Relaxed structures: HfZr3Nb2N6

In HfZr3Nb2N6, every Hf atom was replaced by Ti or Mo. Each began in the structure of HfZr3Nb2N6, and the atoms and the lattice relaxed within its symmetry.

HfZr3Nb2N6 (P-6m2), relaxed in SCAN+rVV10 (VASP):
{"group": "P-6m2", "cell": {"a": 3.086, "c": 16.529}, "sites": [["Hf", "1a", 0, 0, 0], ["N", "2i", "2/3", "1/3", 0.0809], ["N", "2i", "2/3", "1/3", 0.253], ["N", "2i", "2/3", "1/3", 0.4131], ["Nb", "2g", 0, 0, 0.3332], ["Zr", "1d", "1/3", "2/3", 0.5], ["Zr", "2h", "1/3", "2/3", 0.1651]]}

HfZr3Nb2N6 (P-6m2), relaxed in r2SCAN+SOC (our DFT code):
{"group": "P-6m2", "cell": {"a": 3.097, "c": 16.572}, "sites": [["Hf", "1a", 0, 0, 0], ["N", "2i", "2/3", "1/3", 0.0814], ["N", "2i", "2/3", "1/3", 0.2531], ["N", "2i", "2/3", "1/3", 0.4132], ["Nb", "2g", 0, 0, 0.3333], ["Zr", "1d", "1/3", "2/3", 0.5], ["Zr", "2h", "1/3", "2/3", 0.1654]]}

HfZr3Nb2N6 (P-6m2), relaxed in HSE06 (our DFT code):
{"group": "P-6m2", "cell": {"a": 3.085, "c": 16.455}, "sites": [["Hf", "1a", 0, 0, 0], ["N", "2i", "2/3", "1/3", 0.0819], ["N", "2i", "2/3", "1/3", 0.2534], ["N", "2i", "2/3", "1/3", 0.4133], ["Nb", "2g", 0, 0, 0.3335], ["Zr", "1d", "1/3", "2/3", 0.5], ["Zr", "2h", "1/3", "2/3", 0.1656]]}

TiZr3Nb2N6 (P-6m2), relaxed in PBEsol (our DFT code):
{"group": "P-6m2", "cell": {"a": 3.046, "c": 16.263}, "sites": [["N", "2i", "2/3", "1/3", 0.0766], ["N", "2i", "2/3", "1/3", 0.2498], ["N", "2i", "2/3", "1/3", 0.4118], ["Nb", "2g", 0, 0, 0.3308], ["Ti", "1a", 0, 0, 0], ["Zr", "1d", "1/3", "2/3", 0.5], ["Zr", "2h", "1/3", "2/3", 0.1607]]}

TiZr3Nb2N6 (P-6m2), relaxed in r2SCAN+SOC (our DFT code):
{"group": "P-6m2", "cell": {"a": 3.064, "c": 16.422}, "sites": [["N", "2i", "2/3", "1/3", 0.0765], ["N", "2i", "2/3", "1/3", 0.2496], ["N", "2i", "2/3", "1/3", 0.4117], ["Nb", "2g", 0, 0, 0.3307], ["Ti", "1a", 0, 0, 0], ["Zr", "1d", "1/3", "2/3", 0.5], ["Zr", "2h", "1/3", "2/3", 0.1605]]}

TiZr3Nb2N6 (P-6m2), relaxed in HSE06 (our DFT code):
{"group": "P-6m2", "cell": {"a": 3.049, "c": 16.293}, "sites": [["N", "2i", "2/3", "1/3", 0.0763], ["N", "2i", "2/3", "1/3", 0.2494], ["N", "2i", "2/3", "1/3", 0.4116], ["Nb", "2g", 0, 0, 0.3307], ["Ti", "1a", 0, 0, 0], ["Zr", "1d", "1/3", "2/3", 0.5], ["Zr", "2h", "1/3", "2/3", 0.1604]]}

MoZr3Nb2N6 (P-6m2), relaxed in SCAN+rVV10 (VASP):
{"group": "P-6m2", "cell": {"a": 3.033, "c": 16.716}, "sites": [["Mo", "1a", 0, 0, 0], ["N", "2i", "2/3", "1/3", 0.0771], ["N", "2i", "2/3", "1/3", 0.2535], ["N", "2i", "2/3", "1/3", 0.4131], ["Nb", "2g", 0, 0, 0.3332], ["Zr", "1d", "1/3", "2/3", 0.5], ["Zr", "2h", "1/3", "2/3", 0.167]]}

MoZr3Nb2N6 (P-6m2), held on the lattice of HfZr3Nb2N6, relaxed in r2SCAN (our DFT code):
{"group": "P-6m2", "cell": {"a": 3.097, "c": 16.575}, "sites": [["Mo", "1a", 0, 0, 0], ["N", "2i", "2/3", "1/3", 0.0775], ["N", "2i", "2/3", "1/3", 0.2528], ["N", "2i", "2/3", "1/3", 0.4131], ["Nb", "2g", 0, 0, 0.3329], ["Zr", "1d", "1/3", "2/3", 0.5], ["Zr", "2h", "1/3", "2/3", 0.1663]]}

MoZr3Nb2N6 (P-6m2), held on the lattice of HfZr3Nb2N6, relaxed in PBEsol (our DFT code):
{"group": "P-6m2", "cell": {"a": 3.079, "c": 16.416}, "sites": [["Mo", "1a", 0, 0, 0], ["N", "2i", "2/3", "1/3", 0.0778], ["N", "2i", "2/3", "1/3", 0.2525], ["N", "2i", "2/3", "1/3", 0.4129], ["Nb", "2g", 0, 0, 0.3326], ["Zr", "1d", "1/3", "2/3", 0.5], ["Zr", "2h", "1/3", "2/3", 0.1658]]}

MoZr3Nb2N6 (P-6m2), held on the lattice of HfZr3Nb2N6, relaxed in r2SCAN+SOC (our DFT code):
{"group": "P-6m2", "cell": {"a": 3.097, "c": 16.572}, "sites": [["Mo", "1a", 0, 0, 0], ["N", "2i", "2/3", "1/3", 0.0776], ["N", "2i", "2/3", "1/3", 0.2528], ["N", "2i", "2/3", "1/3", 0.4131], ["Nb", "2g", 0, 0, 0.3329], ["Zr", "1d", "1/3", "2/3", 0.5], ["Zr", "2h", "1/3", "2/3", 0.1662]]}

MoZr3Nb2N6 (P-6m2), held on the lattice of HfZr3Nb2N6, relaxed in HSE06 (our DFT code):
{"group": "P-6m2", "cell": {"a": 3.085, "c": 16.453}, "sites": [["Mo", "1a", 0, 0, 0], ["N", "2i", "2/3", "1/3", 0.0767], ["N", "2i", "2/3", "1/3", 0.253], ["N", "2i", "2/3", "1/3", 0.4131], ["Nb", "2g", 0, 0, 0.3329], ["Zr", "1d", "1/3", "2/3", 0.5], ["Zr", "2h", "1/3", "2/3", 0.1662]]}
